Relaxed structures: NiAgCu2Al6

One point defect at a time was put into NiAgCu2Al6: Ag-on-Al antisite (site 3 of 6); Al vacancy (site 4 of 6); Al vacancy (site 5 of 6). The perfect cell has 30 atoms. Its lattice was held, and the atoms relaxed.

NiAgCu2Al6 (Cm), relaxed in PBEsol:
{"group": "Cm", "cell": {"a": 12.223, "b": 4.113, "c": 7.248, "beta": 125.01}, "sites": [["Ag", "2a", 0.08, 0.5, 0.2473], ["Al", "2a", 0.1777, 0.5, 0.0033], ["Al", "2a", 0.1872, 0, 0.5314], ["Al", "2a", 0.3217, 0, 0.9864], ["Al", "2a", 0.3329, 0.5, 0.4997], ["Al", "2a", 0.4762, 0.5, 0.9651], ["Al", "2a", 0.4912, 0, 0.5011], ["Cu", "2a", 0.0797, 0, 0.7487], ["Cu", "2a", 0.4247, 0.5, 0.2567], ["Ni", "2a", 0.4287, 0, 0.7603]]}

NiAgCu2Al6 (Cm), relaxed in r2SCAN+rVV10:
{"group": "Cm", "cell": {"a": 12.228, "b": 4.114, "c": 7.239, "beta": 125.07}, "sites": [["Ag", "2a", 0.0807, 0.5, 0.248], ["Al", "2a", 0.1774, 0.5, 0.0025], ["Al", "2a", 0.1871, 0, 0.5311], ["Al", "2a", 0.3222, 0, 0.9868], ["Al", "2a", 0.3333, 0.5, 0.5007], ["Al", "2a", 0.4764, 0.5, 0.9652], ["Al", "2a", 0.4905, 0, 0.5007], ["Cu", "2a", 0.0802, 0, 0.7486], ["Cu", "2a", 0.4242, 0.5, 0.2564], ["Ni", "2a", 0.4281, 0, 0.7599]]}

A neutral Ag-on-Al antisite (site 3 of 6) in NiAgCu2Al6 (Cm), 30-atom cell, relaxed in r2SCAN:
30
Lattice="4.2665 0 -5.8706 -1.9904 -6.183 -5.7919 -1.9904 6.183 -5.7919" pbc="T T T"
Cu -0.496 0.021 -15.038
Al 1.506 0.01 -13.647
Al -0.96 0.007 -12.516
Al 2.051 -2.061 -11.788
Al 2.005 2.075 -11.734
Ni 0.977 -4.122 -11.077
Ni 0.977 0 -11.077
Ni 1.094 4.122 -10.965
Al -0.511 -2.061 -10.674
Al -0.519 2.112 -10.689
Al -3.245 -2.061 -9.526
Al -3.25 2.066 -9.538
Cu 1.567 -2.061 -9.389
Cu 1.494 2.04 -9.246
Al 0.107 -4.093 -8.83
Al 0.107 -0.029 -8.83
Al 0.093 4.122 -8.83
Cu -1.238 -2.061 -8.209
Cu -1.181 2.064 -8.176
Al 3.496 2.052 -7.855
Al 3.456 -2.061 -7.815
Ag 1.03 -2.061 -6.782
Al 1.03 2.054 -6.724
Ag -0.66 -4.203 -6.291
Ag -0.66 0.08 -6.291
Ag -0.609 4.122 -6.323
Al 3.995 -0.014 -5.942
Al 1.471 -0.051 -4.897
Al -1.26 -0.005 -3.746
Cu 0.809 -0.003 -2.384

A neutral Ag-on-Al antisite (site 3 of 6) in NiAgCu2Al6 (Cm), 30-atom cell, relaxed in PBEsol:
30
Lattice="4.2642 0 -5.8615 -1.985 -6.1695 -5.7799 -1.985 6.1695 -5.7799" pbc="T T T"
Cu -0.497 0.022 -15.015
Al 1.502 0.011 -13.624
Al -0.957 0.004 -12.488
Al 2.065 -2.057 -11.763
Al 2.021 2.069 -11.707
Ni 0.985 -4.113 -11.052
Ni 0.985 0 -11.052
Ni 1.097 4.113 -10.946
Al -0.513 -2.057 -10.655
Al -0.52 2.121 -10.681
Al -3.232 -2.057 -9.507
Al -3.233 2.06 -9.523
Cu 1.566 -2.057 -9.377
Cu 1.488 2.034 -9.235
Al 0.126 -4.08 -8.801
Al 0.126 -0.033 -8.801
Al 0.108 4.113 -8.803
Cu -1.227 -2.057 -8.187
Cu -1.169 2.06 -8.158
Al 3.437 -2.057 -7.795
Al 3.487 2.046 -7.844
Ag 1.027 -2.057 -6.771
Al 1.028 2.052 -6.708
Ag -0.664 -4.191 -6.288
Ag -0.664 0.078 -6.288
Ag -0.617 4.113 -6.315
Al 4.006 -0.012 -5.927
Al 1.465 -0.065 -4.901
Al -1.248 -0.004 -3.743
Cu 0.816 -0.003 -2.378

A neutral Ag-on-Al antisite (site 3 of 6) in NiAgCu2Al6 (Cm), 30-atom cell, relaxed in r2SCAN+rVV10:
30
Lattice="4.2517 0 -5.8583 -1.9866 -6.1711 -5.7821 -1.9866 6.1711 -5.7821" pbc="T T T"
Cu -0.503 0.021 -15.011
Al 1.496 0.009 -13.623
Al -0.964 0.007 -12.492
Al 2.044 -2.057 -11.763
Al 1.998 2.071 -11.711
Ni 0.97 -4.114 -11.057
Ni 0.97 0 -11.057
Ni 1.086 4.114 -10.946
Al -0.515 -2.057 -10.656
Al -0.523 2.109 -10.672
Al -3.237 -2.057 -9.51
Al -3.243 2.062 -9.522
Cu 1.555 -2.057 -9.369
Cu 1.484 2.036 -9.229
Al 0.105 -4.085 -8.812
Al 0.105 -0.029 -8.812
Al 0.089 4.114 -8.813
Cu -1.233 -2.057 -8.193
Cu -1.177 2.06 -8.161
Al 3.441 -2.057 -7.8
Al 3.482 2.048 -7.841
Ag 1.022 -2.057 -6.768
Al 1.023 2.05 -6.71
Ag -0.662 -4.192 -6.282
Ag -0.662 0.078 -6.282
Ag -0.612 4.114 -6.312
Al 3.985 -0.014 -5.929
Al 1.463 -0.052 -4.89
Al -1.256 -0.005 -3.74
Cu 0.809 -0.003 -2.379

A neutral Al vacancy (site 4 of 6) in NiAgCu2Al6 (Cm), 30-atom cell, relaxed in r2SCAN:
29
Lattice="4.2665 0 -5.8706 -1.9904 -6.183 -5.7919 -1.9904 6.183 -5.7919" pbc="T T T"
Cu -0.497 0 -15.049
Al 1.537 0 -13.658
Al -0.932 0 -12.544
Al 2.039 -2.042 -11.722
Al 2.039 2.042 -11.722
Ni 0.987 -4.124 -11.086
Ni 0.992 0 -11.105
Ni 0.987 4.124 -11.086
Al -0.512 -1.967 -10.626
Al -0.512 1.967 -10.626
Al 2.951 0 -9.632
Al -3.26 -2.067 -9.528
Al -3.26 2.067 -9.528
Cu 1.484 -2.037 -9.249
Cu 1.484 2.037 -9.249
Al 0.089 -4.095 -8.865
Al 0.089 4.095 -8.865
Cu -1.161 -2.055 -8.162
Cu -1.161 2.055 -8.162
Al 3.487 -2.062 -7.85
Al 3.487 2.062 -7.85
Al 1.017 -2.081 -6.722
Al 1.017 2.081 -6.722
Ag -0.581 0 -6.405
Ag -0.617 -4.14 -6.306
Ag -0.617 4.14 -6.306
Al 3.997 0 -5.955
Al 1.448 0 -4.885
Cu 0.811 0 -2.401

A neutral Al vacancy (site 4 of 6) in NiAgCu2Al6 (Cm), 30-atom cell, relaxed in PBEsol:
29
Lattice="4.2642 0 -5.8615 -1.985 -6.1695 -5.7799 -1.985 6.1695 -5.7799" pbc="T T T"
Cu -0.49 0 -15.029
Al 1.549 0 -13.646
Al -0.921 0 -12.531
Al 2.046 -2.037 -11.7
Al 2.046 2.037 -11.7
Ni 0.996 -4.115 -11.061
Ni 0.998 0 -11.078
Ni 0.996 4.115 -11.061
Al -0.516 -1.947 -10.602
Al -0.516 1.947 -10.602
Al 2.958 0 -9.615
Al -3.25 -2.07 -9.509
Al -3.25 2.07 -9.509
Cu 1.477 -2.022 -9.232
Cu 1.477 2.022 -9.232
Al 0.093 -4.085 -8.846
Al 0.093 4.085 -8.846
Cu -1.147 -2.044 -8.143
Cu -1.147 2.044 -8.143
Al 3.483 -2.058 -7.838
Al 3.483 2.058 -7.838
Al 1.016 -2.078 -6.705
Al 1.016 2.078 -6.705
Ag -0.581 0 -6.396
Ag -0.619 -4.13 -6.299
Ag -0.619 4.13 -6.299
Al 4.005 0 -5.942
Al 1.443 0 -4.876
Cu 0.818 0 -2.39

A neutral Al vacancy (site 4 of 6) in NiAgCu2Al6 (Cm), 30-atom cell, relaxed in r2SCAN+rVV10:
29
Lattice="4.2517 0 -5.8583 -1.9866 -6.1711 -5.7821 -1.9866 6.1711 -5.7821" pbc="T T T"
Cu -0.502 0 -15.023
Al 1.53 0 -13.637
Al -0.934 0 -12.523
Al 2.029 -2.037 -11.7
Al 2.029 2.037 -11.7
Ni 0.981 -4.115 -11.065
Ni 0.985 0 -11.081
Ni 0.981 4.115 -11.065
Al -0.518 -1.959 -10.605
Al -0.518 1.959 -10.605
Al 2.94 0 -9.613
Al -3.253 -2.065 -9.512
Al -3.253 2.065 -9.512
Cu 1.473 -2.029 -9.231
Cu 1.473 2.029 -9.231
Al 0.085 -4.086 -8.848
Al 0.085 4.086 -8.848
Cu -1.157 -2.048 -8.148
Cu -1.157 2.048 -8.148
Al 3.474 -2.058 -7.836
Al 3.474 2.058 -7.836
Al 1.011 -2.076 -6.708
Al 1.011 2.076 -6.708
Ag -0.582 0 -6.395
Ag -0.619 -4.131 -6.296
Ag -0.619 4.131 -6.296
Al 3.986 0 -5.941
Al 1.439 0 -4.875
Cu 0.81 0 -2.394

A neutral Al vacancy (site 5 of 6) in NiAgCu2Al6 (Cm), 30-atom cell, relaxed in r2SCAN:
29
Lattice="4.2665 0 -5.8706 -1.9904 -6.183 -5.7919 -1.9904 6.183 -5.7919" pbc="T T T"
Cu -0.467 0.02 -15.075
Al 1.511 0.021 -13.651
Al -0.987 0.01 -12.51
Al 1.916 2.124 -11.852
Al 2.01 -2.061 -11.742
Ni 0.97 -4.144 -11.094
Ni 0.97 0.022 -11.094
Ni 0.969 4.122 -10.933
Al -0.58 -2.061 -10.693
Al -0.536 2.087 -10.642
Al -3.253 -2.061 -9.551
Al -3.239 2.212 -9.447
Cu 1.443 -2.061 -9.321
Cu 1.523 2.041 -9.283
Al 0.17 -4.102 -8.814
Al 0.17 -0.02 -8.814
Al 0.022 4.122 -8.809
Cu -1.179 -2.061 -8.164
Cu -1.109 1.999 -8.154
Al 3.501 2.04 -7.859
Al 1.341 -2.061 -6.887
Al 1.003 2.051 -6.718
Ag -0.733 4.122 -6.37
Ag -0.623 -4.081 -6.283
Ag -0.623 -0.041 -6.283
Al 3.906 -0.063 -6.06
Al 1.454 -0.026 -4.85
Al -1.248 -0.151 -3.656
Cu 0.882 0.062 -2.362

A neutral Al vacancy (site 5 of 6) in NiAgCu2Al6 (Cm), 30-atom cell, relaxed in PBEsol:
29
Lattice="4.2642 0 -5.8615 -1.985 -6.1695 -5.7799 -1.985 6.1695 -5.7799" pbc="T T T"
Cu -0.456 0.021 -15.062
Al 1.516 0.014 -13.635
Al -0.974 0.014 -12.486
Al 1.895 2.128 -11.856
Al 2.022 -2.057 -11.721
Ni 0.983 -4.136 -11.067
Ni 0.983 0.023 -11.067
Ni 0.974 4.113 -10.904
Al -0.579 -2.057 -10.677
Al -0.543 2.082 -10.617
Al -3.235 -2.057 -9.533
Al -3.224 2.224 -9.414
Cu 1.435 -2.057 -9.31
Cu 1.529 2.036 -9.282
Al 0.175 -4.098 -8.791
Al 0.175 -0.015 -8.791
Al 0.031 4.113 -8.781
Cu -1.155 -2.057 -8.139
Cu -1.099 1.996 -8.131
Al 3.501 2.042 -7.855
Al 1.359 -2.057 -6.879
Al 1.011 2.042 -6.706
Ag -0.736 4.113 -6.356
Ag -0.632 -4.083 -6.267
Ag -0.632 -0.03 -6.267
Al 3.88 -0.072 -6.076
Al 1.442 -0.026 -4.837
Al -1.239 -0.167 -3.634
Cu 0.886 0.06 -2.351

A neutral Al vacancy (site 5 of 6) in NiAgCu2Al6 (Cm), 30-atom cell, relaxed in r2SCAN+rVV10:
29
Lattice="4.2517 0 -5.8583 -1.9866 -6.1711 -5.7821 -1.9866 6.1711 -5.7821" pbc="T T T"
Cu -0.472 0.02 -15.05
Al 1.503 0.02 -13.629
Al -0.989 0.01 -12.487
Al 1.905 2.12 -11.832
Al 2 -2.057 -11.722
Ni 0.964 -4.136 -11.072
Ni 0.964 0.022 -11.072
Ni 0.964 4.114 -10.913
Al -0.585 -2.057 -10.674
Al -0.541 2.082 -10.622
Al -3.245 -2.057 -9.535
Al -3.23 2.214 -9.428
Cu 1.432 -2.057 -9.305
Cu 1.515 2.037 -9.268
Al 0.165 -4.095 -8.797
Al 0.165 -0.019 -8.797
Al 0.017 4.114 -8.793
Cu -1.174 -2.057 -8.147
Cu -1.106 1.996 -8.138
Al 3.489 2.037 -7.847
Al 1.335 -2.057 -6.875
Al 0.998 2.047 -6.705
Ag -0.736 4.114 -6.36
Ag -0.626 -4.074 -6.271
Ag -0.626 -0.04 -6.271
Al 3.891 -0.063 -6.05
Al 1.445 -0.025 -4.84
Al -1.244 -0.157 -3.646
Cu 0.88 0.061 -2.356
